Crystal record: Cs2LiAsI6 (P4/mmm)

Cs2LiAsI6 was derived from Cs2LiSbBr6 (P4/mmm; itself made from CsPbBr3 by substitution) by replacing Sb by As, then replacing Br by I.

How was it computed?
GPAW relaxed the cell in PBEsol, with GPAW's PBE PAW data sets, plane waves to 450 eV, Gaussian smearing of 0.1 eV. A copy was also relaxed with the machine-learned potential MACE-MPA-0.

Computing times, on virtual CPUs of a shared server
Method | k-points | One run
PBEsol (GPAW) | 6×6×3 | 2.7 min on 2 CPUs
LAK (VASP) | 6×6×3 | not given
MACE-MPA-0 | n/a | under 1 s on 1 CPU
One run is the wall time to compute the 10-atom cell from scratch, at fixed geometry with those k-points, plus any analysis of its bands, orbitals and charges, which differs between methods.

A machine-learned potential finds that this structure, once disturbed, distorts and gains at least 16 meV per atom. The density of states is a broadened average over interpolated bands, and can be 20% or more from the value at the Fermi level itself. The orbitals' densities at the program's own Fermi level add up to more than the PBEsol density of states. Two such values in three are over 10% too low, and some by half. The formation energy's elemental references include the I2 molecule.

Where are the atoms?
The crystal is tetragonal (P4/mmm). Its primitive cell in JSON:
{"lattice_angstrom": [[5.7068, 0.0, 0.0], [0.0, 5.7068, 0.0], [0.0, 0.0, 11.915]], "species": ["Li", "I", "I", "I", "I", "I", "I", "As", "Cs", "Cs"], "fractional": [[0.5, 0.5, 0.0], [0.5, 0.0, 0.0], [0.0, 0.5, 0.0], [0.5, 0.5, 0.7371], [0.5, 0.0, 0.5], [0.0, 0.5, 0.5], [0.5, 0.5, 0.2629], [0.5, 0.5, 0.5], [0.0, 0.0, 0.7701], [0.0, 0.0, 0.2299]]}

What is known of its stability?
At 0 K, MACE-MPA-0 finds it unstable, with imaginary vibration at the zone centre (down to 84i cm⁻¹).

What does the calculation predict?
Formation energy (eV/atom): PBEsol gives −1.115, MACE-MPA-0 gives −1.073
Volume per atom (Å³): PBEsol gives 38.80, MACE-MPA-0 gives 42.45
Bulk modulus (GPa): MACE-MPA-0 gives 15
Density of states at E_F (states/eV per atom): PBEsol gives 0.26

It has no band gap in PBEsol, and the states at the Fermi level are mainly I p and As p. With 7×7×4 k-points in place of 6×6×3, PBEsol gives a density of states at E_F of 0.38 states/eV per atom.